Relaxed structures: C12H18Cd2Cl4N6S2

In C12H18Cd2Cl4N6S2, every S atom was replaced by O, Se or Te. Each began in the structure of C12H18Cd2Cl4N6S2, and the atoms and the lattice relaxed within its symmetry.

C12H18Cd2Cl4N6S2 (P-1), relaxed in r2SCAN+D3(BJ) (our DFT code):
{"group": "P-1", "cell": {"a": 7.684, "b": 8.606, "c": 8.714, "alpha": 89.78, "beta": 69.58, "gamma": 76.41}, "sites": [["C", "2i", 0.2055, 0.6157, 0.7197], ["C", "2i", 0.2336, 0.616, 0.8791], ["C", "2i", 0.2369, 0.4937, 0.9796], ["C", "2i", 0.2594, 0.553, 0.1204], ["C", "2i", 0.2664, 0.8983, 0.9141], ["C", "2i", 0.2709, 0.4688, 0.2665], ["Cd", "2i", 0.2151, 0.9049, 0.3127], ["Cl", "2i", 0.0922, 0.1691, 0.5096], ["Cl", "2i", 0.497, 0.2188, 0.6209], ["H", "2i", 0.0985, 0.7212, 0.7124], ["H", "2i", 0.1286, 0.485, 0.3605], ["H", "2i", 0.1589, 0.5087, 0.7046], ["H", "2i", 0.2267, 0.3747, 0.953], ["H", "2i", 0.3277, 0.0305, 0.7202], ["H", "2i", 0.3296, 0.3403, 0.2342], ["H", "2i", 0.3378, 0.6097, 0.6153], ["H", "2i", 0.357, 0.8323, 0.6646], ["H", "2i", 0.3585, 0.5159, 0.3204], ["N", "2i", 0.2544, 0.7451, 0.9608], ["N", "2i", 0.2684, 0.7043, 0.109], ["N", "2i", 0.3115, 0.9205, 0.757], ["S", "2i", 0.2244, 0.0532, 0.0521]]}

C12H18Cd2Cl4N6S2 (P-1), relaxed in rVV10 (our DFT code):
{"group": "P-1", "cell": {"a": 7.654, "b": 8.637, "c": 8.754, "alpha": 89.08, "beta": 69.6, "gamma": 75.87}, "sites": [["C", "2i", 0.2012, 0.6179, 0.7207], ["C", "2i", 0.2322, 0.6167, 0.8794], ["C", "2i", 0.235, 0.4939, 0.9815], ["C", "2i", 0.259, 0.552, 0.1215], ["C", "2i", 0.2687, 0.8995, 0.9106], ["C", "2i", 0.2691, 0.4672, 0.2693], ["Cd", "2i", 0.218, 0.905, 0.3108], ["Cl", "2i", 0.095, 0.1695, 0.5098], ["Cl", "2i", 0.4896, 0.2254, 0.6204], ["H", "2i", 0.0921, 0.7246, 0.7139], ["H", "2i", 0.1251, 0.4878, 0.3643], ["H", "2i", 0.1536, 0.511, 0.7066], ["H", "2i", 0.2234, 0.375, 0.9563], ["H", "2i", 0.3237, 0.3375, 0.2397], ["H", "2i", 0.3304, 0.0334, 0.7152], ["H", "2i", 0.3339, 0.6122, 0.6151], ["H", "2i", 0.361, 0.5108, 0.3216], ["H", "2i", 0.3619, 0.834, 0.66], ["N", "2i", 0.2557, 0.7455, 0.9591], ["N", "2i", 0.2704, 0.7034, 0.1084], ["N", "2i", 0.3146, 0.9223, 0.7529], ["S", "2i", 0.2267, 0.0555, 0.0476]]}

C12H18Cd2Cl4N6S2 (P-1), relaxed in HSE06+D3(BJ) (our DFT code):
{"group": "P-1", "cell": {"a": 7.705, "b": 8.594, "c": 8.707, "alpha": 89.72, "beta": 69.72, "gamma": 76.69}, "sites": [["C", "2i", 0.2074, 0.6163, 0.7186], ["C", "2i", 0.2341, 0.6168, 0.8785], ["C", "2i", 0.2377, 0.4942, 0.9782], ["C", "2i", 0.2578, 0.5541, 0.1199], ["C", "2i", 0.2657, 0.8984, 0.9144], ["C", "2i", 0.2688, 0.4698, 0.2661], ["Cd", "2i", 0.2141, 0.9053, 0.3128], ["Cl", "2i", 0.0909, 0.1691, 0.5093], ["Cl", "2i", 0.4999, 0.7836, 0.38], ["H", "2i", 0.0984, 0.7197, 0.7119], ["H", "2i", 0.1271, 0.4847, 0.3591], ["H", "2i", 0.1646, 0.5075, 0.7017], ["H", "2i", 0.2292, 0.3746, 0.951], ["H", "2i", 0.3281, 0.3416, 0.2338], ["H", "2i", 0.3287, 0.0318, 0.7221], ["H", "2i", 0.3386, 0.6139, 0.6153], ["H", "2i", 0.354, 0.8349, 0.6655], ["H", "2i", 0.3553, 0.5175, 0.3206], ["N", "2i", 0.2526, 0.7457, 0.9611], ["N", "2i", 0.265, 0.7052, 0.1087], ["N", "2i", 0.3111, 0.9218, 0.7584], ["S", "2i", 0.2249, 0.0526, 0.0524]]}

C12H18Cd2Cl4N6S2 (P-1), relaxed in LDA (CP2K):
{"group": "P-1", "cell": {"a": 7.329, "b": 8.599, "c": 8.604, "alpha": 88.36, "beta": 75.71, "gamma": 67.79}, "sites": [["C", "2i", 0.2061, 0.7168, 0.6204], ["C", "2i", 0.234, 0.8767, 0.6207], ["C", "2i", 0.2345, 0.9829, 0.4992], ["C", "2i", 0.2549, 0.1239, 0.5591], ["C", "2i", 0.26, 0.2766, 0.4802], ["C", "2i", 0.269, 0.9022, 0.9023], ["Cd", "2i", 0.2201, 0.2994, 0.9059], ["Cl", "2i", 0.1041, 0.4978, 0.164], ["Cl", "2i", 0.4825, 0.6285, 0.2277], ["H", "2i", 0.0888, 0.7094, 0.7258], ["H", "2i", 0.1084, 0.38, 0.5153], ["H", "2i", 0.1607, 0.7026, 0.5107], ["H", "2i", 0.2234, 0.9587, 0.379], ["H", "2i", 0.3017, 0.2566, 0.3485], ["H", "2i", 0.3354, 0.7015, 0.0372], ["H", "2i", 0.3468, 0.6057, 0.6176], ["H", "2i", 0.3653, 0.6445, 0.8361], ["H", "2i", 0.3667, 0.3201, 0.5184], ["N", "2i", 0.2561, 0.9549, 0.7494], ["N", "2i", 0.2669, 0.1058, 0.7099], ["N", "2i", 0.3156, 0.7414, 0.9245], ["S", "2i", 0.2281, 0.0383, 0.0571]]}

C12H18Cd2Cl4N6Se2 (P-1), relaxed in rVV10 (our DFT code):
{"group": "P-1", "cell": {"a": 7.664, "b": 8.656, "c": 8.8, "alpha": 90.76, "beta": 108.79, "gamma": 102.48}, "sites": [["C", "2i", 0.2189, 0.3905, 0.2958], ["C", "2i", 0.2408, 0.5066, 0.0334], ["C", "2i", 0.2417, 0.3866, 0.1342], ["C", "2i", 0.2584, 0.4449, 0.8902], ["C", "2i", 0.2649, 0.5274, 0.7435], ["C", "2i", 0.2729, 0.1032, 0.0968], ["Cd", "2i", 0.2101, 0.0906, 0.6882], ["Cl", "2i", 0.0907, 0.8245, 0.4825], ["Cl", "2i", 0.4987, 0.7822, 0.3788], ["H", "2i", 0.1111, 0.2887, 0.3072], ["H", "2i", 0.1218, 0.5138, 0.6559], ["H", "2i", 0.1769, 0.5004, 0.3152], ["H", "2i", 0.2311, 0.6262, 0.0614], ["H", "2i", 0.3257, 0.6553, 0.7751], ["H", "2i", 0.3369, 0.97, 0.2867], ["H", "2i", 0.3487, 0.4777, 0.6839], ["H", "2i", 0.3515, 0.3926, 0.3945], ["H", "2i", 0.3676, 0.1682, 0.3452], ["N", "2i", 0.2605, 0.2551, 0.0505], ["N", "2i", 0.2686, 0.2935, 0.8997], ["N", "2i", 0.3216, 0.0809, 0.2515], ["Se", "2i", 0.2206, 0.9278, 0.947]]}

C12H18Cd2Cl4N6Se2 (P-1), relaxed in HSE06+D3(BJ) (our DFT code):
{"group": "P-1", "cell": {"a": 7.67, "b": 8.674, "c": 8.763, "alpha": 90.39, "beta": 109.25, "gamma": 102.59}, "sites": [["C", "2i", 0.2275, 0.3881, 0.2933], ["C", "2i", 0.2428, 0.5025, 0.0301], ["C", "2i", 0.2449, 0.3834, 0.1306], ["C", "2i", 0.2548, 0.4397, 0.8858], ["C", "2i", 0.2582, 0.5209, 0.7385], ["C", "2i", 0.272, 0.1036, 0.0929], ["Cd", "2i", 0.2084, 0.0913, 0.687], ["Cl", "2i", 0.0886, 0.8286, 0.4873], ["Cl", "2i", 0.4962, 0.212, 0.6218], ["H", "2i", 0.1145, 0.5113, 0.6544], ["H", "2i", 0.1194, 0.2888, 0.3057], ["H", "2i", 0.1895, 0.4982, 0.3135], ["H", "2i", 0.2354, 0.6214, 0.0581], ["H", "2i", 0.3242, 0.6467, 0.7697], ["H", "2i", 0.3351, 0.4683, 0.6758], ["H", "2i", 0.3382, 0.9721, 0.282], ["H", "2i", 0.3607, 0.3883, 0.3902], ["H", "2i", 0.3636, 0.1671, 0.3395], ["N", "2i", 0.2587, 0.2533, 0.0462], ["N", "2i", 0.2624, 0.2902, 0.8963], ["N", "2i", 0.3214, 0.0813, 0.2468], ["Se", "2i", 0.2203, 0.9324, 0.9451]]}

C12H18Cd2Cl4N6Te2 (P-1), relaxed in rVV10 (our DFT code):
{"group": "P-1", "cell": {"a": 7.676, "b": 8.841, "c": 8.867, "alpha": 92.87, "beta": 102.02, "gamma": 105.21}, "sites": [["C", "2i", 0.2501, 0.057, 0.4945], ["C", "2i", 0.2508, 0.7614, 0.5059], ["C", "2i", 0.2523, 0.3234, 0.3917], ["C", "2i", 0.2557, 0.9086, 0.429], ["C", "2i", 0.2602, 0.1569, 0.3811], ["C", "2i", 0.284, 0.1101, 0.1023], ["Cd", "2i", 0.2004, 0.6884, 0.0813], ["Cl", "2i", 0.0808, 0.4666, 0.824], ["Cl", "2i", 0.4959, 0.6248, 0.2087], ["H", "2i", 0.1072, 0.6929, 0.5005], ["H", "2i", 0.1469, 0.3451, 0.297], ["H", "2i", 0.2188, 0.3505, 0.5025], ["H", "2i", 0.2424, 0.0886, 0.6121], ["H", "2i", 0.3166, 0.6861, 0.4488], ["H", "2i", 0.3231, 0.7907, 0.6289], ["H", "2i", 0.3491, 0.2927, 0.9742], ["H", "2i", 0.3795, 0.3543, 0.1678], ["H", "2i", 0.3857, 0.4082, 0.3911], ["N", "2i", 0.2669, 0.9141, 0.2815], ["N", "2i", 0.2724, 0.0678, 0.2494], ["N", "2i", 0.3352, 0.2607, 0.0824], ["Te", "2i", 0.2174, 0.9436, 0.9045]]}

C12H18Cd2Cl4N6Te2 (P-1), relaxed in HSE06+D3(BJ) (our DFT code):
{"group": "P-1", "cell": {"a": 7.668, "b": 8.806, "c": 8.849, "alpha": 92.76, "beta": 101.8, "gamma": 105.78}, "sites": [["C", "2i", 0.2467, 0.7588, 0.5003], ["C", "2i", 0.2528, 0.0547, 0.4907], ["C", "2i", 0.2535, 0.9057, 0.424], ["C", "2i", 0.2591, 0.3204, 0.3886], ["C", "2i", 0.2629, 0.1536, 0.3775], ["C", "2i", 0.282, 0.1061, 0.101], ["Cd", "2i", 0.1998, 0.6872, 0.0809], ["Cl", "2i", 0.0791, 0.4693, 0.8278], ["Cl", "2i", 0.4899, 0.6243, 0.203], ["H", "2i", 0.1037, 0.6936, 0.4998], ["H", "2i", 0.153, 0.3421, 0.2963], ["H", "2i", 0.2293, 0.3482, 0.5], ["H", "2i", 0.2477, 0.0865, 0.6084], ["H", "2i", 0.3056, 0.6812, 0.4404], ["H", "2i", 0.3239, 0.7882, 0.621], ["H", "2i", 0.3483, 0.2875, 0.9739], ["H", "2i", 0.3741, 0.3486, 0.1653], ["H", "2i", 0.3924, 0.404, 0.3855], ["N", "2i", 0.2616, 0.9118, 0.2777], ["N", "2i", 0.2702, 0.0637, 0.2466], ["N", "2i", 0.3329, 0.2556, 0.0809], ["Te", "2i", 0.2158, 0.9411, 0.9069]]}

C12H18Cd2Cl4N6Te2 (P-1), relaxed in LDA (CP2K):
{"group": "P-1", "cell": {"a": 7.422, "b": 8.631, "c": 8.719, "alpha": 93.7, "beta": 101.92, "gamma": 104.72}, "sites": [["C", "2i", 0.2513, 0.7636, 0.4984], ["C", "2i", 0.2557, 0.0642, 0.4918], ["C", "2i", 0.257, 0.9124, 0.4238], ["C", "2i", 0.2605, 0.3335, 0.3899], ["C", "2i", 0.2647, 0.1643, 0.3773], ["C", "2i", 0.2823, 0.1148, 0.0955], ["Cd", "2i", 0.1992, 0.6963, 0.0779], ["Cl", "2i", 0.0798, 0.4668, 0.8261], ["Cl", "2i", 0.4982, 0.6276, 0.2075], ["H", "2i", 0.1026, 0.6937, 0.4917], ["H", "2i", 0.1485, 0.358, 0.2971], ["H", "2i", 0.2332, 0.3646, 0.5059], ["H", "2i", 0.2525, 0.099, 0.6132], ["H", "2i", 0.3192, 0.6859, 0.4385], ["H", "2i", 0.3262, 0.7928, 0.624], ["H", "2i", 0.3492, 0.3, 0.9661], ["H", "2i", 0.3765, 0.3656, 0.1641], ["H", "2i", 0.3976, 0.4188, 0.385], ["N", "2i", 0.265, 0.9174, 0.2741], ["N", "2i", 0.2724, 0.0717, 0.2434], ["N", "2i", 0.3315, 0.2673, 0.0766], ["Te", "2i", 0.2178, 0.946, 0.8968]]}
